Relaxed structures: NbW2CN2

In NbW2CN2, every W atom was replaced by Ti, Cr or Mo. Each began in the structure of NbW2CN2, and the atoms and the lattice relaxed within its symmetry.

NbCr2CN2 (P3m1), held on the lattice of NbW2CN2, relaxed in PBE (doubtful):
{"group": "P3m1", "cell": {"a": 2.924, "c": 8.62}, "sites": [["C", "1a", 0, 0, 0.6431], ["Cr", "1b", "1/3", "2/3", 0.1749], ["Cr", "1b", "1/3", "2/3", 0.4925], ["N", "1a", 0, 0, 0.0234], ["N", "1a", 0, 0, 0.3323], ["Nb", "1b", "1/3", "2/3", 0.8338]]}
